Relaxed structures: BaCoSi2

The outermost plane of Ba on both faces of a (100) film of BaCoSi2 was replaced by Ca, Sr or La. The film has 20 atoms in its cell. They relaxed, at the in-plane lattice that an earlier step gave it.

A (100) film of BaCoSi2, about 10 Å thick (on the ordered crystal's own axes), relaxed in PBEsol:
20
Lattice="6.3929 0 0 0 6.3669 0 0 0 20.7346" pbc="T T F"
Ba 0 5.573 6.097
Si 1.204 2.521 6.5
Si 5.189 2.521 6.5
Co 3.196 3.538 6.583
Ba 3.196 0.704 8.349
Si 1.92 3.938 8.405
Si 4.473 3.938 8.405
Co 0 2.601 8.465
Si 1.26 2.506 10.367
Si 5.133 2.506 10.367
Co 3.196 3.818 10.367
Ba 0 5.734 10.367
Co 0 2.601 12.27
Si 1.92 3.938 12.33
Si 4.473 3.938 12.33
Ba 3.196 0.704 12.385
Si 1.204 2.521 14.234
Si 5.189 2.521 14.234
Co 3.196 3.538 14.152
Ba 0 5.573 14.638

A (100) film of BaCoSi2, about 10 Å thick (on the ordered crystal's own axes), relaxed in r2SCAN:
20
Lattice="6.3929 0 0 0 6.3669 0 0 0 20.7346" pbc="T T F"
Ba 0 5.596 5.985
Si 1.197 2.533 6.479
Si 5.196 2.533 6.479
Co 3.196 3.53 6.561
Ba 3.196 0.681 8.325
Si 1.929 3.917 8.388
Si 4.464 3.917 8.388
Co 0 2.608 8.454
Si 1.252 2.52 10.367
Si 5.141 2.52 10.367
Co 3.196 3.82 10.367
Ba 0 5.743 10.367
Co 0 2.608 12.28
Si 1.929 3.917 12.347
Si 4.464 3.917 12.347
Ba 3.196 0.681 12.41
Co 3.196 3.53 14.173
Si 1.197 2.533 14.255
Si 5.196 2.533 14.255
Ba 0 5.596 14.749

A (100) film of BaCoSi2, about 10 Å thick (on the ordered crystal's own axes), with Ca for the outermost Ba, relaxed in PBEsol:
20
Lattice="6.3929 0 0 0 6.3669 0 0 0 21.5412" pbc="T T F"
Si 1.187 2.602 6.878
Si 5.206 2.602 6.878
Ca 0 5.399 6.896
Co 3.196 3.555 6.986
Ba 3.196 0.717 8.682
Si 1.917 3.953 8.817
Si 4.476 3.953 8.817
Co 0 2.575 8.856
Si 1.259 2.496 10.771
Si 5.134 2.496 10.771
Co 3.196 3.794 10.771
Ba 0 5.735 10.771
Co 0 2.575 12.685
Si 1.917 3.953 12.724
Si 4.476 3.953 12.724
Ba 3.196 0.717 12.859
Co 3.196 3.555 14.556
Ca 0 5.399 14.645
Si 1.187 2.602 14.664
Si 5.206 2.602 14.664

A (100) film of BaCoSi2, about 10 Å thick (on the ordered crystal's own axes), with Ca for the outermost Ba, relaxed in r2SCAN:
20
Lattice="6.3929 0 0 0 6.3669 0 0 0 21.5412" pbc="T T F"
Ca 0 5.406 6.828
Si 1.18 2.6 6.859
Si 5.213 2.6 6.859
Co 3.196 3.542 6.962
Ba 3.196 0.7 8.667
Co 0 2.589 8.847
Si 1.925 3.94 8.796
Si 4.468 3.94 8.796
Si 1.251 2.521 10.771
Si 5.142 2.521 10.771
Co 3.196 3.803 10.771
Ba 0 5.753 10.771
Co 0 2.589 12.695
Si 1.925 3.94 12.745
Si 4.468 3.94 12.745
Ba 3.196 0.7 12.874
Co 3.196 3.542 14.579
Si 1.18 2.6 14.682
Si 5.213 2.6 14.682
Ca 0 5.406 14.714

A (100) film of BaCoSi2, about 10 Å thick (on the ordered crystal's own axes), with Sr for the outermost Ba, relaxed in PBEsol:
20
Lattice="6.3929 0 0 0 6.3669 0 0 0 21.5412" pbc="T T F"
Sr 0 5.53 6.699
Si 1.197 2.555 6.886
Si 5.196 2.555 6.886
Co 3.196 3.548 6.984
Ba 3.196 0.71 8.723
Si 1.916 3.94 8.81
Si 4.477 3.94 8.81
Co 0 2.575 8.862
Si 1.258 2.497 10.771
Si 5.135 2.497 10.771
Co 3.196 3.799 10.771
Ba 0 5.73 10.771
Co 0 2.575 12.68
Si 1.916 3.94 12.731
Si 4.477 3.94 12.731
Ba 3.196 0.71 12.818
Co 3.196 3.548 14.557
Si 1.197 2.555 14.655
Si 5.196 2.555 14.655
Sr 0 5.53 14.842

A (100) film of BaCoSi2, about 10 Å thick (on the ordered crystal's own axes), with Sr for the outermost Ba, relaxed in r2SCAN:
20
Lattice="6.3929 0 0 0 6.3669 0 0 0 21.5412" pbc="T T F"
Sr 0 5.545 6.616
Si 1.19 2.558 6.866
Si 5.203 2.558 6.866
Co 3.196 3.54 6.961
Ba 3.196 0.69 8.704
Si 1.925 3.923 8.79
Si 4.468 3.923 8.79
Co 0 2.588 8.852
Si 1.25 2.517 10.771
Si 5.143 2.517 10.771
Co 3.196 3.805 10.771
Ba 0 5.743 10.771
Co 0 2.588 12.689
Ba 3.196 0.69 12.837
Si 1.925 3.923 12.751
Si 4.468 3.923 12.751
Co 3.196 3.54 14.58
Si 1.19 2.558 14.675
Si 5.203 2.558 14.675
Sr 0 5.545 14.925

A (100) film of BaCoSi2, about 10 Å thick (on the ordered crystal's own axes), with La for the outermost Ba, relaxed in PBEsol:
20
Lattice="6.3929 0 0 0 6.3669 0 0 0 21.5412" pbc="T T F"
Si 1.195 2.53 6.876
Si 5.198 2.53 6.876
La 0 5.363 6.895
Co 3.196 3.569 6.976
Ba 3.196 0.729 8.708
Si 1.912 3.984 8.815
Si 4.48 3.984 8.815
Co 0 2.611 8.867
Si 1.252 2.543 10.771
Si 5.141 2.543 10.771
Co 3.196 3.784 10.771
Ba 0 5.761 10.771
Co 0 2.611 12.674
Si 1.912 3.984 12.726
Si 4.48 3.984 12.726
Ba 3.196 0.729 12.833
Co 3.196 3.569 14.565
La 0 5.363 14.646
Si 1.195 2.53 14.665
Si 5.198 2.53 14.665

A (100) film of BaCoSi2, about 10 Å thick (on the ordered crystal's own axes), with La for the outermost Ba, relaxed in r2SCAN:
20
Lattice="6.3929 0 0 0 6.3669 0 0 0 21.5412" pbc="T T F"
La 0 5.373 6.827
Si 1.186 2.524 6.855
Si 5.207 2.524 6.855
Co 3.196 3.546 6.947
Ba 3.196 0.714 8.698
Si 1.919 3.972 8.789
Si 4.473 3.972 8.789
Co 0 2.62 8.861
Si 1.244 2.58 10.771
Si 5.149 2.58 10.771
Co 3.196 3.798 10.771
Ba 0 5.783 10.771
Co 0 2.62 12.68
Ba 3.196 0.714 12.843
Si 1.919 3.972 12.752
Si 4.473 3.972 12.752
Co 3.196 3.546 14.594
Si 1.186 2.524 14.687
Si 5.207 2.524 14.687
La 0 5.373 14.714
